Relaxed structures: BaPdGe2

Films of BaPdGe2 with (11-20) faces were cut to different thicknesses. Each has the bulk's composition, and bare surfaces. Indices refer to the conventional cell of the ordered crystal (R-3m). The in-plane lattice was held at the bulk's, and all atoms relaxed.

The (11-20) surface of BaPdGe2 (R-3m), 4.3 Å film, relaxed in r2SCAN:
8
Lattice="6.4421 0.023 0 -2.9099 6.8771 0 0 0 15.139" pbc="T T F"
Ba -1.455 3.439 6.4
Pd 3.221 0.011 6.478
Ge 1.665 2.046 6.578
Ge 1.867 4.855 6.578
Ge 3.322 1.416 8.561
Ge 0.21 5.484 8.561
Ba 0 0 8.739
Pd 1.766 3.45 8.661

The (11-20) surface of BaPdGe2 (R-3m), 4.3 Å film, relaxed in PBEsol:
8
Lattice="6.3372 -0.001 0 -2.8879 6.8253 0 0 0 15.139" pbc="T T F"
Ba -1.444 3.413 6.426
Pd 3.169 -0.001 6.504
Ge 1.626 2.012 6.556
Ge 1.824 4.813 6.556
Ge 3.268 1.4 8.583
Pd 1.725 3.412 8.635
Ge 0.182 5.424 8.583
Ba 0 0 8.713

The (11-20) surface of BaPdGe2 (R-3m), 6.4 Å film, relaxed in r2SCAN:
12
Lattice="6.4421 0.023 0 -2.9099 6.8771 0 0 0 17.2779" pbc="T T F"
Ba -1.455 3.439 6.219
Ge 1.701 2.124 6.473
Ge 1.832 4.777 6.473
Pd 3.221 0.011 6.738
Ba 0 0 8.639
Ge 3.442 1.628 8.639
Pd 1.766 3.45 8.639
Ge 0.091 5.273 8.639
Pd 3.221 0.011 10.54
Ge 1.701 2.124 10.805
Ge 1.832 4.777 10.805
Ba -1.455 3.439 11.059

The (11-20) surface of BaPdGe2 (R-3m), 6.4 Å film, relaxed in PBEsol:
12
Lattice="6.3372 -0.001 0 -2.8879 6.8253 0 0 0 17.2779" pbc="T T F"
Ba -1.444 3.413 6.257
Ge 1.668 2.08 6.481
Ge 1.781 4.744 6.481
Pd 3.169 -0.001 6.739
Ba 0 0 8.639
Ge 3.408 1.605 8.639
Pd 1.725 3.412 8.639
Ge 0.042 5.219 8.639
Pd 3.169 -0.001 10.539
Ge 1.668 2.08 10.797
Ge 1.781 4.744 10.797
Ba -1.444 3.413 11.021

The (11-20) surface of BaPdGe2 (R-3m), 8.6 Å film, relaxed in r2SCAN:
16
Lattice="6.4421 0.023 0 -2.9099 6.8771 0 0 0 19.4169" pbc="T T F"
Ba -1.455 3.439 6.244
Ge 1.714 2.124 6.531
Ge 1.818 4.776 6.531
Pd 3.221 0.011 6.618
Ba 0 0 8.517
Ge 3.439 1.55 8.594
Ge 0.093 5.35 8.594
Pd 1.766 3.45 8.805
Pd 3.221 0.011 10.612
Ge 1.548 1.912 10.823
Ge 1.984 4.988 10.823
Ba -1.455 3.439 10.9
Pd 1.766 3.45 12.799
Ge 3.273 1.338 12.886
Ge 0.259 5.563 12.886
Ba 0 0 13.173

The (11-20) surface of BaPdGe2 (R-3m), 8.6 Å film, relaxed in PBEsol:
16
Lattice="6.3372 -0.001 0 -2.8879 6.8253 0 0 0 19.4169" pbc="T T F"
Ba -1.444 3.413 6.307
Ge 1.694 2.086 6.519
Ge 1.756 4.738 6.519
Pd 3.169 -0.001 6.65
Ba 0 0 8.515
Ge 3.397 1.521 8.636
Ge 0.052 5.304 8.636
Pd 1.725 3.412 8.761
Pd 3.169 -0.001 10.656
Ge 1.496 1.891 10.781
Ge 1.953 4.933 10.781
Ba -1.444 3.413 10.902
Pd 1.725 3.412 12.767
Ge 3.199 1.326 12.897
Ge 0.25 5.499 12.897
Ba 0 0 13.11
